Tetragonal MnPdCuGe from first principles

The starting structure is that of TiCu2P (I41/amd), with Ti replaced by Mn, P replaced by Ge, and the Cu on one of its sites replaced by Pd.

VASP relaxed the atoms and the lattice in PBE, with PBE PAW potentials (Mn_pv, Cu, Ge_d, Pd), a 520 eV cutoff, Gaussian smearing of 0.1 eV and 7×7×7 k-points along the computed cell's own vectors. The spins are collinear and spin–orbit coupling is left out, so no moment has an orbital part. An atom's moment is the part within a sphere round it, so the atoms' moments needn't add up to the cell's. In a test, such moments on V to Ni lay typically 0.2 to 0.4 μB from measured ordered moments. In a test, a search of spin orders like the one below ended with antiparallel spins for three in four known antiferromagnets, and with parallel ones for seven in eight ferromagnets.

Computing times, on virtual CPUs of a shared server
Method | k-points | Work | Runs | Total CPU time
PBE (VASP) | 7×7×7 | 1 cell of 16 atoms, relaxed | 4 | 4.1 h
A total includes any relaxation, mostly from another method's geometry, and further runs for band edges, spin states, other properties or references, whose cells and meshes can differ.

The PBE formation energy is against the pure elements, each relaxed by the same method, and has no fitted corrections. In a test on known compounds, such values lay typically 0.05 eV per atom from measured enthalpies, and over 0.18 in one case of ten. It doesn't show whether the crystal is stable against other compounds.

Net spin moment of the 16-atom cell: PBE gives 11.40 μB
Formation energy: PBE gives −0.127 eV/atom
Volume: PBE gives 14.40 Å³ per atom

In PBE the state given has parallel spins, and no gap or one of under 0.1 eV. Its spins started with sizes of 4 μB on Mn. The crystal was first relaxed from a start with parallel spins, and two other patterns of signs were then tried at that geometry. The first state is the one given. The nearest other had antiparallel spins that cancel, and lay 8 meV per atom of Mn above it. So small a difference leaves the true order open. The relaxation kept the symmetry of the atoms and their starting spins. Any distortions of under 0.02 Å were then averaged out.

The crystal is tetragonal (I41/amd). Its 16-atom cell in fractional coordinates:
a, b, c = 3.691, 3.691, 17.111 Å; α, β, γ = 96.19°, 83.81°, 90°
Mn 0.0301 0.4699 0.9399
Mn 0.4699 0.0301 0.0601
Mn 0.2801 0.7199 0.4399
Mn 0.7199 0.2801 0.5601
Cu 0.653 0.847 0.694
Cu 0.097 0.903 0.806
Cu 0.903 0.097 0.194
Cu 0.847 0.653 0.306
Ge 0.5421 0.9579 0.9158
Ge 0.2079 0.7921 0.5842
Ge 0.9579 0.5421 0.0842
Ge 0.7921 0.2079 0.4158
Pd 0.407 0.593 0.186
Pd 0.343 0.157 0.314
Pd 0.593 0.407 0.814
Pd 0.157 0.343 0.686

Spin moments in μB, in the same order of atoms:
PBE: 3.09 3.09 3.09 3.09 −0.02 −0.02 −0.02 −0.02 −0.16 −0.16 −0.16 −0.16 −0.07 −0.07 −0.07 −0.07